Relaxed structures: BiVO4

Biaxial strain was applied to BiVO4 in the (001) plane. Positive strain is tensile. The atoms and the rest of the lattice relaxed, so that the only stress is the imposed one.

BiVO4 (I41/amd), -1.6% biaxial strain in the (001) plane, relaxed in r2SCAN (our DFT code):
{"group": "I4_1/amd", "origin": 2, "cell": {"a": 7.187, "c": 6.512}, "sites": [["Bi", "4b", 0, 0.25, 0.375], ["O", "16h", 0, 0.0674, 0.7067], ["V", "4a", 0, 0.25, 0.875]]}

BiVO4 (I41/amd), -1.6% biaxial strain in the (001) plane, relaxed in PBEsol (our DFT code):
{"group": "I4_1/amd", "origin": 2, "cell": {"a": 7.187, "c": 6.474}, "sites": [["Bi", "4b", 0, 0.25, 0.375], ["O", "16h", 0, 0.0674, 0.7056], ["V", "4a", 0, 0.25, 0.875]]}

BiVO4 (I41/amd), -1.6% biaxial strain in the (001) plane, relaxed in revTPSS (VASP):
{"group": "I4_1/amd", "origin": 2, "cell": {"a": 7.233, "c": 6.507}, "sites": [["Bi", "4b", 0, 0.25, 0.375], ["O", "16h", 0, 0.0668, 0.7032], ["V", "4a", 0, 0.25, 0.875]]}

BiVO4 (I41/amd), -1.6% biaxial strain in the (001) plane, relaxed in LDA (CP2K):
{"group": "I4_1/amd", "origin": 2, "cell": {"a": 7.15, "c": 6.455}, "sites": [["Bi", "4b", 0, 0.25, 0.375], ["O", "16h", 0, 0.0675, 0.7056], ["V", "4a", 0, 0.25, 0.875]]}

BiVO4 (I41/amd), -0.8% biaxial strain in the (001) plane, relaxed in r2SCAN (our DFT code):
{"group": "I4_1/amd", "origin": 2, "cell": {"a": 7.245, "c": 6.475}, "sites": [["Bi", "4b", 0, 0.25, 0.375], ["O", "16h", 0, 0.0681, 0.7063], ["V", "4a", 0, 0.25, 0.875]]}

BiVO4 (I41/amd), -0.8% biaxial strain in the (001) plane, relaxed in PBEsol (our DFT code):
{"group": "I4_1/amd", "origin": 2, "cell": {"a": 7.245, "c": 6.438}, "sites": [["Bi", "4b", 0, 0.25, 0.375], ["O", "16h", 0, 0.0681, 0.7053], ["V", "4a", 0, 0.25, 0.875]]}

BiVO4 (I41/amd), -0.8% biaxial strain in the (001) plane, relaxed in revTPSS (VASP):
{"group": "I4_1/amd", "origin": 2, "cell": {"a": 7.292, "c": 6.472}, "sites": [["Bi", "4b", 0, 0.25, 0.375], ["O", "16h", 0, 0.0674, 0.7029], ["V", "4a", 0, 0.25, 0.875]]}

BiVO4 (I41/amd), -0.8% biaxial strain in the (001) plane, relaxed in LDA (CP2K):
{"group": "I4_1/amd", "origin": 2, "cell": {"a": 7.209, "c": 6.419}, "sites": [["Bi", "4b", 0, 0.25, 0.375], ["O", "16h", 0, 0.0681, 0.7054], ["V", "4a", 0, 0.25, 0.875]]}

BiVO4 (I41/amd), +0.8% biaxial strain in the (001) plane, relaxed in r2SCAN (our DFT code):
{"group": "I4_1/amd", "origin": 2, "cell": {"a": 7.362, "c": 6.41}, "sites": [["Bi", "4b", 0, 0.25, 0.375], ["O", "16h", 0, 0.0698, 0.7055], ["V", "4a", 0, 0.25, 0.875]]}

BiVO4 (I41/amd), +0.8% biaxial strain in the (001) plane, relaxed in PBEsol (our DFT code):
{"group": "I4_1/amd", "origin": 2, "cell": {"a": 7.362, "c": 6.374}, "sites": [["Bi", "4b", 0, 0.25, 0.375], ["O", "16h", 0, 0.0697, 0.7046], ["V", "4a", 0, 0.25, 0.875]]}

BiVO4 (I41/amd), +0.8% biaxial strain in the (001) plane, relaxed in revTPSS (VASP):
{"group": "I4_1/amd", "origin": 2, "cell": {"a": 7.409, "c": 6.408}, "sites": [["Bi", "4b", 0, 0.25, 0.375], ["O", "16h", 0, 0.0688, 0.7024], ["V", "4a", 0, 0.25, 0.875]]}

BiVO4 (I41/amd), +0.8% biaxial strain in the (001) plane, relaxed in LDA (CP2K):
{"group": "I4_1/amd", "origin": 2, "cell": {"a": 7.325, "c": 6.354}, "sites": [["Bi", "4b", 0, 0.25, 0.375], ["O", "16h", 0, 0.0695, 0.7048], ["V", "4a", 0, 0.25, 0.875]]}

BiVO4 (I41/amd), +1.6% biaxial strain in the (001) plane, relaxed in r2SCAN (our DFT code):
{"group": "I4_1/amd", "origin": 2, "cell": {"a": 7.42, "c": 6.38}, "sites": [["Bi", "4b", 0, 0.25, 0.375], ["O", "16h", 0, 0.0707, 0.705], ["V", "4a", 0, 0.25, 0.875]]}

BiVO4 (I41/amd), +1.6% biaxial strain in the (001) plane, relaxed in PBEsol (our DFT code):
{"group": "I4_1/amd", "origin": 2, "cell": {"a": 7.421, "c": 6.345}, "sites": [["Bi", "4b", 0, 0.25, 0.375], ["O", "16h", 0, 0.0706, 0.7042], ["V", "4a", 0, 0.25, 0.875]]}

BiVO4 (I41/amd), +1.6% biaxial strain in the (001) plane, relaxed in revTPSS (VASP):
{"group": "I4_1/amd", "origin": 2, "cell": {"a": 7.468, "c": 6.379}, "sites": [["Bi", "4b", 0, 0.25, 0.375], ["O", "16h", 0, 0.0696, 0.702], ["V", "4a", 0, 0.25, 0.875]]}

BiVO4 (I41/amd), +1.6% biaxial strain in the (001) plane, relaxed in LDA (CP2K):
{"group": "I4_1/amd", "origin": 2, "cell": {"a": 7.383, "c": 6.325}, "sites": [["Bi", "4b", 0, 0.25, 0.375], ["O", "16h", 0, 0.0703, 0.7045], ["V", "4a", 0, 0.25, 0.875]]}

BiVO4 (I41/amd), +1.6% biaxial strain in the (001) plane, other dimensions held, relaxed in r2SCAN (our DFT code):
{"group": "I4_1/amd", "origin": 2, "cell": {"a": 7.42, "c": 6.441}, "sites": [["Bi", "4b", 0, 0.25, 0.375], ["O", "16h", 0, 0.0709, 0.7056], ["V", "4a", 0, 0.25, 0.875]]}

BiVO4 (I41/amd), +1.6% biaxial strain in the (001) plane, other dimensions held, relaxed in PBEsol (our DFT code):
{"group": "I4_1/amd", "origin": 2, "cell": {"a": 7.421, "c": 6.405}, "sites": [["Bi", "4b", 0, 0.25, 0.375], ["O", "16h", 0, 0.0708, 0.7047], ["V", "4a", 0, 0.25, 0.875]]}

BiVO4 (I41/amd), +1.6% biaxial strain in the (001) plane, other dimensions held, relaxed in revTPSS (VASP):
{"group": "I4_1/amd", "origin": 2, "cell": {"a": 7.468, "c": 6.44}, "sites": [["Bi", "4b", 0, 0.25, 0.375], ["O", "16h", 0, 0.0699, 0.7025], ["V", "4a", 0, 0.25, 0.875]]}

BiVO4 (I41/amd), +1.6% biaxial strain in the (001) plane, other dimensions held, relaxed in LDA (CP2K):
{"group": "I4_1/amd", "origin": 2, "cell": {"a": 7.383, "c": 6.385}, "sites": [["Bi", "4b", 0, 0.25, 0.375], ["O", "16h", 0, 0.0706, 0.705], ["V", "4a", 0, 0.25, 0.875]]}
